Relaxed structures: InAlS2

Films of InAlS2 with (100) faces were cut to different thicknesses. Each has the bulk's composition, and bare surfaces. Indices refer to the conventional cell of the ordered crystal (I4/mcm). The in-plane lattice was held at the bulk's, and all atoms relaxed.

InAlS2 (I4/mcm), relaxed in r2SCAN+D4 (our DFT code):
{"group": "I4/mcm", "cell": {"a": 7.852, "c": 5.817}, "sites": [["Al", "4b", 0, 0.5, 0.25], ["In", "4c", 0, 0, 0], ["S", "8h", 0.1549, 0.3451, 0.5]]}

InAlS2 (I4/mcm), relaxed in LDA (SIESTA):
{"group": "I4/mcm", "cell": {"a": 7.704, "c": 5.79}, "sites": [["Al", "4b", 0, 0.5, 0.25], ["In", "4c", 0, 0, 0], ["S", "8h", 0.1593, 0.3407, 0.5]]}

The (100) surface of InAlS2 (I4/mcm), 3.9 Å film, relaxed in r2SCAN (our DFT code):
8
Lattice="7.906 0 0 0 5.8436 0 0 0 15.4468" pbc="T T F"
S 6.611 0 6.583
S 1.295 2.922 6.583
In 3.953 0 7.723
Al 0 1.461 7.723
In 3.953 2.922 7.723
Al 0 4.383 7.723
S 1.295 0 8.864
S 6.611 2.922 8.864

The (100) surface of InAlS2 (I4/mcm), 3.9 Å film, relaxed in PBEsol (our DFT code):
8
Lattice="7.7876 0 0 0 5.8315 0 0 0 15.4468" pbc="T T F"
S 6.499 0 6.566
S 1.288 2.916 6.566
In 3.894 0 7.723
Al 0 1.458 7.723
In 3.894 2.916 7.723
Al 0 4.374 7.723
S 1.288 0 8.881
S 6.499 2.916 8.881

The (100) surface of InAlS2 (I4/mcm), 3.9 Å film, relaxed in r2SCAN+D4 (our DFT code):
8
Lattice="7.8517 0 0 0 5.818 0 0 0 15.4468" pbc="T T F"
S 6.565 0 6.57
S 1.287 2.909 6.57
In 3.926 0 7.723
Al 0 1.455 7.723
In 3.926 2.909 7.723
Al 0 4.364 7.723
S 1.287 0 8.876
S 6.565 2.909 8.876

The (100) surface of InAlS2 (I4/mcm), 3.9 Å film, relaxed in LDA (SIESTA):
8
Lattice="7.7043 0 0 0 5.7914 0 0 0 15.4468" pbc="T T F"
S 6.425 0 6.545
S 1.28 2.896 6.545
In 3.852 0 7.723
Al 0 1.448 7.723
In 3.852 2.896 7.723
Al 0 4.344 7.723
S 1.28 0 8.902
S 6.425 2.896 8.902

The (100) surface of InAlS2 (I4/mcm), 7.8 Å film, relaxed in r2SCAN (our DFT code):
16
Lattice="7.906 0 0 0 5.8436 0 0 0 19.3405" pbc="T T F"
S 6.721 0 6.619
S 1.185 2.922 6.619
In 4.239 0 7.708
In 3.667 2.922 7.708
Al 0 1.461 7.853
Al 0 4.383 7.853
S 1.223 0 9.074
S 6.683 2.922 9.074
S 5.176 0 10.267
S 2.73 2.922 10.267
Al 3.953 1.461 11.488
Al 3.953 4.383 11.488
In 0.286 0 11.632
In 7.62 2.922 11.632
S 2.768 0 12.722
S 5.138 2.922 12.722

The (100) surface of InAlS2 (I4/mcm), 7.8 Å film, relaxed in PBEsol (our DFT code):
16
Lattice="7.7876 0 0 0 5.8315 0 0 0 19.3405" pbc="T T F"
S 6.618 0 6.619
S 1.169 2.916 6.619
In 4.161 0 7.729
In 3.627 2.916 7.729
Al 0 1.458 7.876
Al 0 4.374 7.876
S 1.248 0 9.093
S 6.54 2.916 9.093
S 5.142 0 10.248
S 2.646 2.916 10.248
Al 3.894 1.458 11.465
Al 3.894 4.374 11.465
In 0.267 0 11.612
In 7.521 2.916 11.612
S 2.724 0 12.721
S 5.063 2.916 12.721

The (100) surface of InAlS2 (I4/mcm), 7.8 Å film, relaxed in r2SCAN+D4 (our DFT code):
16
Lattice="7.8517 0 0 0 5.818 0 0 0 19.3405" pbc="T T F"
S 6.673 0 6.619
S 1.178 2.909 6.619
In 4.2 0 7.709
In 3.651 2.909 7.709
Al 0 1.455 7.86
Al 0 4.364 7.86
S 1.223 0 9.083
S 6.629 2.909 9.083
S 5.149 0 10.258
S 2.703 2.909 10.258
Al 3.926 1.455 11.481
Al 3.926 4.364 11.481
In 0.274 0 11.632
In 7.577 2.909 11.632
S 2.747 0 12.722
S 5.104 2.909 12.722

The (100) surface of InAlS2 (I4/mcm), 7.8 Å film, relaxed in LDA (SIESTA):
16
Lattice="7.7043 0 0 0 5.7914 0 0 0 19.3405" pbc="T T F"
S 6.546 0 6.636
S 1.158 2.896 6.636
In 4.09 0 7.727
In 3.614 2.896 7.727
Al 0 1.448 7.906
Al 0 4.344 7.906
S 1.263 0 9.123
S 6.442 2.896 9.123
S 5.115 0 10.218
S 2.59 2.896 10.218
Al 3.852 1.448 11.434
Al 3.852 4.344 11.434
In 0.238 0 11.613
In 7.466 2.896 11.613
S 2.694 0 12.705
S 5.01 2.896 12.705

The (100) surface of InAlS2 (I4/mcm), 11.7 Å film, relaxed in r2SCAN (our DFT code):
24
Lattice="7.906 0 0 0 5.8436 0 0 0 23.2341" pbc="T T F"
S 6.679 0 6.562
S 1.227 2.922 6.562
In 4.226 0 7.731
In 3.68 2.922 7.731
Al 0 1.461 7.766
Al 0 4.383 7.766
S 1.227 0 8.97
S 6.679 2.922 8.97
S 5.153 0 10.384
S 2.753 2.922 10.384
In 0 0 11.617
Al 3.953 1.461 11.617
In 0 2.922 11.617
Al 3.953 4.383 11.617
S 2.753 0 12.85
S 5.153 2.922 12.85
S 6.679 0 14.264
S 1.227 2.922 14.264
In 3.68 0 15.503
Al 0 1.461 15.468
In 4.226 2.922 15.503
Al 0 4.383 15.468
S 1.227 0 16.673
S 6.679 2.922 16.673

The (100) surface of InAlS2 (I4/mcm), 11.7 Å film, relaxed in PBEsol (our DFT code):
24
Lattice="7.7876 0 0 0 5.8315 0 0 0 23.2341" pbc="T T F"
S 6.573 0 6.595
S 1.215 2.916 6.595
In 4.138 0 7.783
Al 0 1.458 7.817
In 3.65 2.916 7.783
Al 0 4.374 7.817
S 1.249 0 9.021
S 6.538 2.916 9.021
S 5.104 0 10.379
S 2.684 2.916 10.379
In 0 0 11.617
Al 3.894 1.458 11.617
In 0 2.916 11.617
Al 3.894 4.374 11.617
S 2.684 0 12.855
S 5.104 2.916 12.855
S 6.538 0 14.213
S 1.249 2.916 14.213
Al 0 1.458 15.418
Al 0 4.374 15.418
In 3.65 0 15.452
In 4.138 2.916 15.452
S 1.215 0 16.639
S 6.573 2.916 16.639

The (100) surface of InAlS2 (I4/mcm), 11.7 Å film, relaxed in r2SCAN+D4 (our DFT code):
24
Lattice="7.8517 0 0 0 5.818 0 0 0 23.2341" pbc="T T F"
S 6.632 0 6.574
S 1.22 2.909 6.574
In 4.184 0 7.744
In 3.668 2.909 7.744
Al 0 1.455 7.785
Al 0 4.364 7.785
S 1.229 0 8.991
S 6.622 2.909 8.991
S 5.125 0 10.383
S 2.727 2.909 10.383
In 0 0 11.617
Al 3.926 1.455 11.617
In 0 2.909 11.617
Al 3.926 4.364 11.617
S 2.727 0 12.851
S 5.125 2.909 12.851
S 6.622 0 14.243
S 1.229 2.909 14.243
Al 0 1.455 15.449
Al 0 4.364 15.449
In 3.668 0 15.49
In 4.184 2.909 15.49
S 1.22 0 16.66
S 6.632 2.909 16.66

The (100) surface of InAlS2 (I4/mcm), 11.7 Å film, relaxed in LDA (SIESTA):
24
Lattice="7.7043 0 0 0 5.7914 0 0 0 23.2341" pbc="T T F"
S 6.498 0 6.637
S 1.206 2.896 6.637
In 4.055 0 7.808
In 3.649 2.896 7.808
Al 0 1.448 7.865
Al 0 4.344 7.865
S 1.266 0 9.072
S 6.439 2.896 9.072
S 5.067 0 10.375
S 2.637 2.896 10.375
In 0 0 11.617
Al 3.852 1.448 11.617
In 0 2.896 11.617
Al 3.852 4.344 11.617
S 2.637 0 12.86
S 5.067 2.896 12.86
S 6.439 0 14.163
S 1.266 2.896 14.163
In 3.649 0 15.426
Al 0 1.448 15.369
In 4.055 2.896 15.426
Al 0 4.344 15.369
S 1.206 0 16.597
S 6.498 2.896 16.597
